Monoclinic Rb2Ge2Br3I3 from first principles

This crystal was built from Cs2Ge2Br3I3 (Cm; itself made from CsGeBr3 by substitution) by replacing Cs by Rb.

GPAW relaxed the cell in PBEsol, with GPAW's PBE PAW data sets, plane waves to 550 eV, Gaussian smearing of 0.02 eV. That geometry also served for the hybrid HSE06@PBE (GPAW). A copy was also relaxed with the machine-learned potential PET-OMat-S.

Computing times, on virtual CPUs of a shared server
Method | k-points | One run
PBEsol (GPAW) | 5×5×3 | 4 min on 2 CPUs
LAK (VASP) | 5×5×3 | not given
HSE06@PBE (GPAW) | 3×3×1 | 1.7 min on 2 CPUs
PET-OMat-S | n/a | under 1 s on 1 CPU
One run is the wall time to compute the 10-atom cell from scratch, at fixed geometry with those k-points, plus any analysis of its bands, orbitals and charges, which differs between methods.

A machine-learned potential finds that this structure, once disturbed, distorts and gains at least 18 meV per atom. Spin-orbit coupling is left out of the properties listed below, though the crystal holds I. The formation energy's elemental references include the Br2 molecule and the I2 molecule.

The crystal is monoclinic (Cm). Its primitive cell in extended XYZ format, in Å:
10
Lattice="4.0545 -4.0185 0.0112 4.0545 4.0185 0.0112 -0.286 0 11.3502" pbc="T T T"
Ge 3.889 0 8.706
Ge 3.771 0 2.758
Br 3.966 0 11.289
Br 2.049 -1.894 2.628
Br 2.049 1.894 2.628
I 1.888 -2.01 8.536
I 1.888 2.01 8.536
I 3.976 0 5.569
Rb 7.967 0 0.231
Rb -0.137 0 5.755

Property | Method and value
Band gap (eV) | PBEsol gives 0.44, HSE06@PBE gives 0.79
Formation energy (eV/atom) | PBEsol gives −1.098, PET-OMat-S gives −1.059
Volume per atom (Å³) | PBEsol gives 36.99, PET-OMat-S gives 43.59
Harmonic-mean electron mass (m_e) | PBEsol gives 0.102
Harmonic-mean hole mass (m_e) | PBEsol gives 0.05

In PBEsol the gap is direct; the valence edge is mainly I p and Ge s; the conduction edge is mainly Ge p.

At 0 K, PET-OMat-S finds a vibration that is very soft or unstable.